Orthorhombic AlIn3Sb2As2 from first principles

This crystal was modelled from InAs (F-43m) by replacing 25% of the In by Al in an ordered pattern, then replacing 50% of the As by Sb in an ordered pattern.

Method
Structure relaxed by PBEsol in the program VASP. Also run on that structure: rSCAN (GPAW). Relaxed separately: the machine-learned potential MACE-MPA-0 and PBE (GPAW).

Computing times, on virtual CPUs of a shared server
Method | k-points | One run
PBEsol (VASP) | 4×4×4 | not given
PBE (GPAW) | 4×4×4 | 3.4 min on 2 CPUs
rSCAN (GPAW) | 4×4×4 | 6.1 min on 4 CPUs
HSE06 (VASP) | 2×2×2 | not given
MACE-MPA-0 | n/a | under 1 s on 1 CPU
One run is the wall time to compute the 8-atom cell from scratch, at fixed geometry with those k-points, plus any analysis of its bands, orbitals and charges, which differs between methods.

Properties
Method | Band gap (eV) | Formation energy (eV/atom) | Volume per atom (Å³) | Bulk modulus (GPa)
PBEsol | 0.00 | −0.138 | 29.92 | 50
MACE-MPA-0 | n/a | −0.194 | 31.14 | 48
rSCAN | 0.27 | n/a | n/a | n/a
PBE | 0.00 | −0.195 | 31.05 | n/a

It has no band gap in PBEsol.

Stability
At 0 K, PBEsol finds no imaginary vibration at the zone centre. Its PBEsol energy of mixing from AlIn3As4 and AlIn3Sb4 in the P-43m structure is +23 meV/atom.

Structure
The crystal is orthorhombic (Cmm2). Its primitive cell in extended XYZ format, in Å:
8
Lattice="0 6.2182 0 0.0241 0 6.2046 6.2046 0 0.0241" pbc="T T T"
Sb 0.067 0.062 0.067
Sb 3.047 0.062 3.047
As 3.051 3.055 0.063
As 0.063 3.055 3.051
Al 1.557 1.696 1.557
In 4.672 1.622 4.672
In 4.659 4.552 1.569
In 1.569 4.552 4.659

Al has 2 As at 2.51 and 2 Sb at 2.67 Å; In has 2 As at 2.66 to 2.67 and 2 Sb at 2.78 to 2.79 Å.